Relaxed structures: Cd2HfZrO6

In Cd2HfZrO6, every Zr atom was replaced by Ti or Sn. Each began in the structure of Cd2HfZrO6, and the atoms and the lattice relaxed within its symmetry.

Cd2HfTiO6 (R3), relaxed in PBE (VASP):
{"group": "R3", "cell": {"a": 5.573, "c": 14.424}, "sites": [["Cd", "3a", 0, 0, 0.3793], ["Cd", "3a", 0, 0, 0.6106], ["Hf", "3a", 0, 0, 0.1044], ["O", "9b", 0.0165, 0.3664, 0.5035], ["O", "9b", 0.0694, 0.669, 0.6666], ["Ti", "3a", 0, 0, 0.8951]]}

Cd2HfSnO6 (R3), relaxed in PBE (VASP):
{"group": "R3", "cell": {"a": 5.64, "c": 14.721}, "sites": [["Cd", "3a", 0, 0, 0.3904], ["Cd", "3a", 0, 0, 0.6178], ["Hf", "3a", 0, 0, 0.894], ["O", "9b", 0.0006, 0.343, 0.4995], ["O", "9b", 0.0056, 0.7331, 0.999], ["Sn", "3a", 0, 0, 0.1023]]}

Cd2HfTiO6 (R3), held on the lattice of Cd2HfZrO6, relaxed in PBE (VASP):
{"group": "R3", "cell": {"a": 5.64, "c": 14.843}, "sites": [["Cd", "3a", 0, 0, 0.3977], ["Cd", "3a", 0, 0, 0.6643], ["Hf", "3a", 0, 0, 0.8954], ["O", "9b", 0.0186, 0.7439, 0.995], ["O", "9b", 0.0504, 0.3377, 0.8189], ["Ti", "3a", 0, 0, 0.1007]]}
